Relaxed structures: MgO

A uniaxial stress strained MgO along [110]. Positive strain is tensile. The atoms and the rest of the lattice relaxed, so that the only stress is the imposed one.

MgO (P42/mnm), relaxed in SCAN+rVV10 (VASP):
{"group": "P4_2/mnm", "cell": {"a": 5.469, "c": 3.254}, "sites": [["Mg", "4f", 0.1793, 0.1793, 0], ["O", "4g", 0.1837, 0.8163, 0]]}

MgO (P42/mnm), relaxed in BLYP+D3 (SIESTA):
{"group": "P4_2/mnm", "cell": {"a": 5.59, "c": 3.309}, "sites": [["Mg", "4f", 0.1787, 0.1787, 0], ["O", "4g", 0.1834, 0.8166, 0]]}

MgO (P42/mnm), -0.5% uniaxial strain along [110], relaxed in r2SCAN (VASP):
{"group": "Cmmm", "cell": {"a": 7.725, "b": 7.764, "c": 3.27}, "sites": [["Mg", "4g", 0.1794, 0, 0], ["Mg", "4j", 0, 0.3206, 0.5], ["O", "4h", 0.184, 0.5, 0.5], ["O", "4i", 0, 0.184, 0]]}

MgO (P42/mnm), -0.5% uniaxial strain along [110], relaxed in PBEsol (VASP):
{"group": "Cmmm", "cell": {"a": 7.747, "b": 7.785, "c": 3.283}, "sites": [["Mg", "4g", 0.1798, 0, 0], ["Mg", "4j", 0, 0.3202, 0.5], ["O", "4h", 0.1838, 0.5, 0.5], ["O", "4i", 0, 0.1839, 0]]}

MgO (P42/mnm), -0.5% uniaxial strain along [110], relaxed in SCAN+rVV10 (VASP):
{"group": "Cmmm", "cell": {"a": 7.695, "b": 7.734, "c": 3.261}, "sites": [["Mg", "4g", 0.1795, 0, 0], ["Mg", "4j", 0, 0.3204, 0.5], ["O", "4h", 0.1841, 0.5, 0.5], ["O", "4i", 0, 0.1841, 0]]}

MgO (P42/mnm), -0.5% uniaxial strain along [110], relaxed in BLYP+D3 (SIESTA):
{"group": "Cmmm", "cell": {"a": 7.866, "b": 7.908, "c": 3.315}, "sites": [["Mg", "4g", 0.1789, 0, 0], ["Mg", "4j", 0, 0.3211, 0.5], ["O", "4h", 0.1837, 0.5, 0.5], ["O", "4i", 0, 0.1838, 0]]}

MgO (P42/mnm), -1% uniaxial strain along [110], relaxed in r2SCAN (VASP):
{"group": "Cmmm", "cell": {"a": 7.686, "b": 7.763, "c": 3.278}, "sites": [["Mg", "4g", 0.1797, 0, 0], ["Mg", "4j", 0, 0.3202, 0.5], ["O", "4h", 0.1843, 0.5, 0.5], ["O", "4i", 0, 0.1844, 0]]}

MgO (P42/mnm), -1% uniaxial strain along [110], relaxed in PBEsol (VASP):
{"group": "Cmmm", "cell": {"a": 7.708, "b": 7.783, "c": 3.291}, "sites": [["Mg", "4g", 0.1801, 0, 0], ["Mg", "4j", 0, 0.3199, 0.5], ["O", "4h", 0.1842, 0.5, 0.5], ["O", "4i", 0, 0.1843, 0]]}

MgO (P42/mnm), -1% uniaxial strain along [110], relaxed in SCAN+rVV10 (VASP):
{"group": "Cmmm", "cell": {"a": 7.657, "b": 7.732, "c": 3.269}, "sites": [["Mg", "4g", 0.1798, 0, 0], ["Mg", "4j", 0, 0.3201, 0.5], ["O", "4h", 0.1845, 0.5, 0.5], ["O", "4i", 0, 0.1845, 0]]}

MgO (P42/mnm), -1% uniaxial strain along [110], relaxed in BLYP+D3 (SIESTA):
{"group": "Cmmm", "cell": {"a": 7.826, "b": 7.908, "c": 3.322}, "sites": [["Mg", "4g", 0.1791, 0, 0], ["Mg", "4j", 0, 0.3209, 0.5], ["O", "4h", 0.1841, 0.5, 0.5], ["O", "4i", 0, 0.1842, 0]]}

MgO (P42/mnm), -1.5% uniaxial strain along [110], relaxed in r2SCAN (VASP):
{"group": "Cmmm", "cell": {"a": 7.648, "b": 7.761, "c": 3.287}, "sites": [["Mg", "4g", 0.1801, 0, 0], ["Mg", "4j", 0, 0.3199, 0.5], ["O", "4h", 0.1847, 0.5, 0.5], ["O", "4i", 0, 0.1847, 0]]}

MgO (P42/mnm), -1.5% uniaxial strain along [110], relaxed in PBEsol (VASP):
{"group": "Cmmm", "cell": {"a": 7.669, "b": 7.781, "c": 3.3}, "sites": [["Mg", "4g", 0.1804, 0, 0], ["Mg", "4j", 0, 0.3195, 0.5], ["O", "4h", 0.1846, 0.5, 0.5], ["O", "4i", 0, 0.1847, 0]]}

MgO (P42/mnm), -1.5% uniaxial strain along [110], relaxed in SCAN+rVV10 (VASP):
{"group": "Cmmm", "cell": {"a": 7.618, "b": 7.73, "c": 3.278}, "sites": [["Mg", "4g", 0.1802, 0, 0], ["Mg", "4j", 0, 0.3198, 0.5], ["O", "4h", 0.1849, 0.5, 0.5], ["O", "4i", 0, 0.1849, 0]]}

MgO (P42/mnm), -1.5% uniaxial strain along [110], relaxed in BLYP+D3 (SIESTA):
{"group": "Cmmm", "cell": {"a": 7.787, "b": 7.908, "c": 3.33}, "sites": [["Mg", "4g", 0.1793, 0, 0], ["Mg", "4j", 0, 0.3206, 0.5], ["O", "4h", 0.1845, 0.5, 0.5], ["O", "4i", 0, 0.1846, 0]]}

MgO (P42/mnm), -1.5% uniaxial strain along [110], other dimensions held, relaxed in r2SCAN (VASP):
{"group": "Cmmm", "cell": {"a": 7.648, "b": 7.764, "c": 3.263}, "sites": [["Mg", "4g", 0.1796, 0, 0], ["Mg", "4j", 0, 0.3203, 0.5], ["O", "4h", 0.1842, 0.5, 0.5], ["O", "4i", 0, 0.1843, 0]]}

MgO (P42/mnm), -1.5% uniaxial strain along [110], other dimensions held, relaxed in PBEsol (VASP):
{"group": "Cmmm", "cell": {"a": 7.669, "b": 7.786, "c": 3.275}, "sites": [["Mg", "4g", 0.18, 0, 0], ["Mg", "4j", 0, 0.32, 0.5], ["O", "4h", 0.184, 0.5, 0.5], ["O", "4i", 0, 0.1841, 0]]}

MgO (P42/mnm), -1.5% uniaxial strain along [110], other dimensions held, relaxed in SCAN+rVV10 (VASP):
{"group": "Cmmm", "cell": {"a": 7.618, "b": 7.734, "c": 3.254}, "sites": [["Mg", "4g", 0.1797, 0, 0], ["Mg", "4j", 0, 0.3202, 0.5], ["O", "4h", 0.1844, 0.5, 0.5], ["O", "4i", 0, 0.1844, 0]]}

MgO (P42/mnm), -1.5% uniaxial strain along [110], other dimensions held, relaxed in BLYP+D3 (SIESTA):
{"group": "Cmmm", "cell": {"a": 7.787, "b": 7.905, "c": 3.309}, "sites": [["Mg", "4g", 0.179, 0, 0], ["Mg", "4j", 0, 0.3209, 0.5], ["O", "4h", 0.1841, 0.5, 0.5], ["O", "4i", 0, 0.1842, 0]]}
